Relaxed structures: ZrTi3O8

Shear strain was applied to ZrTi3O8 between [100] and [010]. The strain is the decrease of the right angle between them, in hundredths of a radian. Indices refer to the conventional cell of the ordered crystal (C222). On the tetragonal axes of the simpler crystal in which Ti and Zr aren't told apart, [010] is of the type <001> and [100] is of the type <110>. Only the atoms relaxed in the strained cells.

ZrTi3O8 (C222), +1.2% shear strain between [100] and [010], relaxed in PBE (doubtful: the cells may differ in a second way, such as a distortion that only some of them made, so their differences needn't come from the stated change):
{"group": "P2", "cell": {"a": 5.444, "b": 5.452, "c": 5.672, "beta": 117.99}, "sites": [["O", "2e", 0.2077, 0.743, 0.8993], ["O", "2e", 0.214, 0.9999, 0.4245], ["O", "2e", 0.2903, 0.4992, 0.5838], ["O", "2e", 0.3084, 0.2637, 0.1014], ["Ti", "1b", 0, 0.7342, 0.5], ["Ti", "1c", 0.5, 0.5044, 0], ["Ti", "1d", 0.5, 0.2453, 0.5], ["Zr", "1a", 0, 0.0046, 0]]}

ZrTi3O8 (C222), +2.4% shear strain between [100] and [010], relaxed in PBE (doubtful: the cells may differ in a second way, such as a distortion that only some of them made, so their differences needn't come from the stated change):
{"group": "P2", "cell": {"a": 5.444, "b": 5.452, "c": 5.643, "beta": 117.45}, "sites": [["O", "2e", 0.2085, 0.7454, 0.8993], ["O", "2e", 0.2149, 0.9975, 0.4243], ["O", "2e", 0.2892, 0.4967, 0.5839], ["O", "2e", 0.3077, 0.2661, 0.1017], ["Ti", "1b", 0, 0.7318, 0.5], ["Ti", "1c", 0.5, 0.5068, 0], ["Ti", "1d", 0.5, 0.2429, 0.5], ["Zr", "1a", 0, 0.0072, 0]]}
